Relaxed structures: MgCd7SSe7

In MgCd7SSe7, every Cd atom was replaced by Zn, Hg or Pb. Each began in the structure of MgCd7SSe7, and the atoms and the lattice relaxed within its symmetry.

MgPb7SSe7 (P3m1), unstable to distortion according to a learned potential, relaxed in PBEsol:
{"group": "P3m1", "cell": {"a": 5.06, "c": 24.085}, "sites": [["Mg", "1a", 0, 0, 0.1104], ["Pb", "1a", 0, 0, 0.3552], ["Pb", "1a", 0, 0, 0.6087], ["Pb", "1a", 0, 0, 0.8635], ["Pb", "1c", "2/3", "1/3", 0.2317], ["Pb", "1c", "2/3", "1/3", 0.4782], ["Pb", "1c", "2/3", "1/3", 0.7355], ["Pb", "1c", "2/3", "1/3", 0.9912], ["S", "1c", "2/3", "1/3", 0.357], ["Se", "1a", 0, 0, 0.224], ["Se", "1a", 0, 0, 0.4803], ["Se", "1a", 0, 0, 0.7368], ["Se", "1a", 0, 0, 0.9975], ["Se", "1c", "2/3", "1/3", 0.1114], ["Se", "1c", "2/3", "1/3", 0.6079], ["Se", "1c", "2/3", "1/3", 0.8624]]}
